Co4Sb4TeSe3 (R3)

This crystal was modelled from IrAsTe (P213) by replacing 75% of the Te by Se in an ordered pattern, then replacing As by Sb, then replacing Ir by Co.

Our DFT code relaxed the cell in HSE06, with our DFT code's soft PAW datasets, plane waves to 420 eV, Gaussian smearing of 0.02 eV, and energies, forces and stresses corrected to twice the k-points along each axis by r2SCAN's change. That geometry also served for optB88-vdW+U (VASP; U = 3.32 eV on Co d). A copy was also relaxed with r2SCAN (our DFT code).

Computing times, on virtual CPUs of a shared AMD EPYC server
Method | k-points | One run
HSE06 (our DFT code) | 3×3×3 | 62 s on 2 CPUs
r2SCAN (our DFT code) | 4×4×4 | 48 s on 1 CPU
optB88-vdW+U (VASP) | 4×4×4 | not given
MS2 (VASP) | 4×4×4 | not given
revPBE0 (VASP) | 2×2×2 | not given
One run is the wall time to compute the 12-atom cell from scratch, at fixed geometry with those k-points, plus any analysis of its bands, orbitals and charges, which differs between methods. Semilocal runs correct the energies, forces and stresses of HSE06 (our DFT code) for a coarse k-mesh, and a single run's time leaves them out.

The properties listed below are for a state with no moment on Co. Spin-orbit coupling is left out of the properties listed below, though the crystal holds Sb and Te. The HSE06 k-mesh is coarse, which can put its gap about 0.05 eV off.

The crystal is trigonal, R3 (No. 146, hexagonal axes), with a = 8.568 Å, c = 10.443 Å. Its sites are Sb 3a (0, 0, 0.6348), 9b (0.2510, 0.2518, 0.1236); Te 3a (0, 0, 0.3725); Se 9b (0.4154, 0.0826, 0.2081); Co 3a (0, 0, 0.9915), 9b (0.4918, 0.0001, 0.0021).

Property | HSE06 | r2SCAN | optB88-vdW+U
Band gap (eV) | 1.08 | 0.58 | 0.41
Formation energy (eV/atom) | −0.267 | −0.232 | n/a
Volume per atom (Å³) | 18.44 | 18.67 | n/a
Harmonic-mean electron mass (m_e) | n/a | 1.883 | 2.960
Harmonic-mean hole mass (m_e) | n/a | 0.38 | 0.29

In HSE06 the gap is indirect. revPBE0 typically makes a semiconductor's gap 0.6 eV too wide. The hybrid revPBE0 in the program VASP disagrees on the band gap, giving 1.93 eV. MS2 in the program VASP disagrees on the harmonic-mean electron mass, giving 4.180 m_e.

At 0 K, HSE06 finds no imaginary vibration at the zone centre.